Relaxed structures: CrPTe3

Biaxial strain was applied to CrPTe3 in the (001) plane. Positive strain is tensile. Indices refer to the conventional cell of the ordered crystal (C2/m). The atoms and the rest of the lattice relaxed, so that the only stress is the imposed one.

CrPTe3 (C2/m), -2% biaxial strain in the (001) plane, spin-polarized, relaxed in rev-vdW-DF2 (VASP):
{"group": "C2/m", "cell": {"a": 6.726, "b": 11.491, "c": 7.185, "beta": 108.25}, "sites": [["Cr", "4g", 0, 0.3335, 0], ["P", "4i", 0.0518, 0, 0.1641], ["Te", "4i", 0.2001, 0.5, 0.2555], ["Te", "8j", 0.227, 0.3114, 0.7516]]}

CrPTe3 (C2/m), -1% biaxial strain in the (001) plane, spin-polarized, relaxed in rev-vdW-DF2 (VASP):
{"group": "C2/m", "cell": {"a": 6.794, "b": 11.608, "c": 7.135, "beta": 108.53}, "sites": [["Cr", "4g", 0, 0.3335, 0], ["P", "4i", 0.0524, 0, 0.1656], ["Te", "4i", 0.2008, 0.5, 0.2544], ["Te", "8j", 0.2281, 0.3122, 0.7522]]}

CrPTe3 (C2/m), +1% biaxial strain in the (001) plane, spin-polarized, relaxed in rev-vdW-DF2 (VASP):
{"group": "C2/m", "cell": {"a": 6.931, "b": 11.843, "c": 7.033, "beta": 109.29}, "sites": [["Cr", "4g", 0, 0.3335, 0], ["P", "4i", 0.0545, 0, 0.1688], ["Te", "4i", 0.204, 0.5, 0.253], ["Te", "8j", 0.2293, 0.3135, 0.7531]]}

CrPTe3 (C2/m), +2% biaxial strain in the (001) plane, spin-polarized, relaxed in rev-vdW-DF2 (VASP):
{"group": "C2/m", "cell": {"a": 7.0, "b": 11.96, "c": 6.963, "beta": 109.51}, "sites": [["Cr", "4g", 0, 0.3336, 0], ["P", "4i", 0.0549, 0, 0.1707], ["Te", "4i", 0.2041, 0.5, 0.2527], ["Te", "8j", 0.2307, 0.3142, 0.7534]]}

CrPTe3 (C2/m), +2% biaxial strain in the (001) plane, other dimensions held, spin-polarized, relaxed in rev-vdW-DF2 (VASP):
{"group": "C2/m", "cell": {"a": 7.0, "b": 11.96, "c": 7.098, "beta": 109.22}, "sites": [["Cr", "4g", 0, 0.3333, 0], ["P", "4i", 0.0536, 0, 0.1673], ["Te", "4i", 0.2024, 0.5, 0.2487], ["Te", "8j", 0.2317, 0.3146, 0.7571]]}
